Orthorhombic Pt3Ga3BC from first principles

The starting structure is that of Pt3B (P6_3/mmc), with half of the B replaced by C and half of the Pt replaced by Ga in one ordered arrangement.

The geometry is from PBE (VASP, 520 eV cutoff) under symmetry constraints. Values from the machine-learned potential PET-OMat-S follow a separate relaxation.

Computing times, on virtual CPUs of a shared server
Method | k-points | One run
PBE (VASP) | 12×6×6 | 4.3 min on 1 CPU
PET-OMat-S | n/a | under 1 s on 1 CPU
One run is the wall time to compute the 8-atom cell from scratch, at fixed geometry with those k-points, plus any analysis of its bands, orbitals and charges, which differs between methods.

A machine-learned potential finds that this structure, once disturbed, distorts and gains at least 210 meV per atom. The density of states is a broadened average over interpolated bands, and can be 20% or more from the value at the Fermi level itself. The formation energy's elemental references include diamond-cubic C.

data_Pt3Ga3BC
_symmetry_space_group_name_H-M 'Amm2'
_symmetry_Int_Tables_number 38
_cell_length_a 2.815
_cell_length_b 7.258
_cell_length_c 12.102
_cell_angle_alpha 90
_cell_angle_beta 90
_cell_angle_gamma 90
loop_
_atom_site_label
_atom_site_fract_x
_atom_site_fract_y
_atom_site_fract_z
B1 0.5 0 0.3167
C1 0 0 0.6614
Ga1 0 0.2108 0.4134
Ga2 0.5 0 0.8063
Pt1 0 0 0.1909
Pt2 0.5 0.304 0.099

At 0 K, PET-OMat-S finds it unstable, with imaginary vibration at the zone centre (down to 40i cm⁻¹). In PBE it is unstable against its elements.

Property | Method and value
Formation energy (eV/atom) | PBE gives 0.341, PET-OMat-S gives 0.334
Volume per atom (Å³) | PBE gives 15.45, PET-OMat-S gives 15.64
Density of states at E_F (states/eV per atom) | PBE gives 0.44

It has no band gap in PBE.